Sr2CaO3 (P-3m1)

The starting structure is that of SrO (Fm-3m), with 1/3 of the Sr replaced by Ca in one ordered arrangement.

Method
VASP relaxed the cell in PBE, with PBE PAW potentials (O, Ca_sv, Sr_sv), a 520 eV cutoff, Gaussian smearing of 0.02 eV. That geometry also served for G0W0@PBE (ABINIT). A copy was also relaxed with the machine-learned potential SevenNet-0.

Computing times, on virtual CPUs of a shared server
Method | k-points | One run
PBE (VASP) | 8×8×3 | not given
r2SCAN (Quantum ESPRESSO) | 8×8×3 | 6 min on 2 CPUs
HSEsol (VASP) | 5×5×2 | not given
G0W0@PBE (ABINIT) | 4×4×1 | not given
SevenNet-0 | n/a | under 1 s on 1 CPU
One run is the wall time to compute the 6-atom cell from scratch, at fixed geometry with those k-points, plus any analysis of its bands, orbitals and charges, which differs between methods.

The G0W0@PBE gap is rough, as its k-mesh is coarse.

Properties
Property | Method and value
Band gap (eV) | PBE gives 3.33, G0W0@PBE gives 5.20
Formation energy (eV/atom) | PBE gives −2.792, SevenNet-0 gives −2.814
Volume per atom (Å³) | PBE gives 16.45, SevenNet-0 gives 16.45
Mean static permittivity | PBE gives 19.5
Bulk modulus (GPa) | PBE gives 90, SevenNet-0 gives 86
Harmonic-mean electron mass (m_e) | PBE gives 0.537

In PBE the gap is indirect; the valence edge is mainly O p; the conduction edge is mainly Sr d and Ca d.

Stability
At 0 K, PBE finds no imaginary vibration at the zone centre.

Structure
The crystal is trigonal (P-3m1). Its primitive cell in JSON:
{"lattice_angstrom": [[1.7973, -3.113, 0.0], [1.7973, 3.113, 0.0], [0.0, 0.0, 8.8188]], "species": ["O", "O", "O", "Ca", "Sr", "Sr"], "fractional": [[0.6667, 0.3333, 0.6546], [0.3333, 0.6667, 0.3454], [0.0, 0.0, 0.0], [0.0, 0.0, 0.5], [0.6667, 0.3333, 0.1728], [0.3333, 0.6667, 0.8272]]}